BAl6P6As (R3m)

BAl6P6As was derived from GaAl6P6As (R3m; itself made from AlP by substitution) by replacing Ga by B.

The geometry is from HSE06 (our DFT code, 420 eV cutoff) under symmetry constraints. Values from r2SCAN (our DFT code) and the machine-learned potential PET-MAD-S 1.6 follow a separate relaxation.

Computing times, on virtual CPUs of a shared AMD EPYC server
Method | k-points | One run
HSE06 (our DFT code) | 4×4×4 | 68 s on 2 CPUs
r2SCAN (our DFT code) | 8×8×8 | 2.5 min on 1 CPU
revPBE0 (our DFT code) | 4×4×4 | 1.8 min on 2 CPUs
PET-MAD-S 1.6 | n/a | under 1 s on 1 CPU
One run is the wall time to compute the 14-atom cell from scratch, at fixed geometry with those k-points, plus any analysis of its bands, orbitals and charges, which differs between methods. Semilocal runs correct the energies, forces and stresses of HSE06 (our DFT code) and revPBE0 (our DFT code) for a coarse k-mesh, and a single run's time leaves them out.

The formation energy's elemental references include orthorhombic P. The HSE06 k-mesh is coarse, which can put its gap about 0.05 eV off.

Trigonal, R3m (No. 160, hexagonal axes), with a = 3.804 Å, c = 65.743 Å
Al 3a (0, 0, 0.0037), 3a (0, 0, 0.4249), 3a (0, 0, 0.1401), 3a (0, 0, 0.8552), 3a (0, 0, 0.5733), 3a (0, 0, 0.2884)
P 3a (0, 0, 0.6830), 3a (0, 0, 0.3888), 3a (0, 0, 0.1041), 3a (0, 0, 0.8193), 3a (0, 0, 0.2525), 3a (0, 0, 0.9677)
B 3a (0, 0, 0.7129)
As 3a (0, 0, 0.5361)

Property | HSE06 | r2SCAN | PET-MAD-S 1.6
Band gap (eV) | 1.42 | 0.95 | n/a
Formation energy (eV/atom) | −0.540 | −0.554 | −0.545
Volume per atom (Å³) | 19.62 | 19.68 | 19.62
Bulk modulus (GPa) | n/a | n/a | 84

In HSE06 the gap is direct. revPBE0 typically makes a semiconductor's gap 0.6 eV too wide. The hybrid revPBE0 in our DFT code disagrees on the band gap, giving 2.12 eV. PBEsol in our DFT code disagrees on the formation energy, giving −0.401 eV/atom. mBJ in the program VASP has no result, as it failed a test of convergence.

At 0 K, HSE06 finds no imaginary vibration at the zone centre.